Relaxed structures: AlBN2

In AlBN2, every Al atom was replaced by Sc or In. Each began in the structure of AlBN2, and the atoms and the lattice relaxed within its symmetry.

AlBN2 (Amm2), unstable to distortion according to a learned potential, relaxed in rev-vdW-DF2 (VASP):
{"group": "Amm2", "cell": {"a": 6.116, "b": 2.79, "c": 14.996}, "sites": [["Al", "2a", 0, 0, 0.3202], ["Al", "2a", 0, 0, 0.9992], ["Al", "2b", 0.5, 0, 0.1196], ["B", "2a", 0, 0, 0.6616], ["B", "2b", 0.5, 0, 0.4459], ["B", "2b", 0.5, 0, 0.7955], ["N", "2a", 0, 0, 0.1171], ["N", "2a", 0, 0, 0.4343], ["N", "2a", 0, 0, 0.7537], ["N", "2b", 0.5, 0, 0.2471], ["N", "2b", 0.5, 0, 0.5439], ["N", "2b", 0.5, 0, 0.8952]]}

ScBN2 (Amm2), held on the lattice of AlBN2, relaxed in rev-vdW-DF2 (VASP):
{"group": "Amm2", "cell": {"a": 6.116, "b": 2.79, "c": 14.997}, "sites": [["B", "2a", 0, 0, 0.6245], ["B", "2b", 0.5, 0, 0.4711], ["B", "2b", 0.5, 0, 0.8308], ["N", "2a", 0, 0, 0.0969], ["N", "2a", 0, 0, 0.4041], ["N", "2a", 0, 0, 0.7131], ["N", "2b", 0.5, 0, 0.2883], ["N", "2b", 0.5, 0, 0.5643], ["N", "2b", 0.5, 0, 0.9264], ["Sc", "2a", 0, 0, 0.2868], ["Sc", "2a", 0, 0, 0.9757], ["Sc", "2b", 0.5, 0, 0.1513]]}
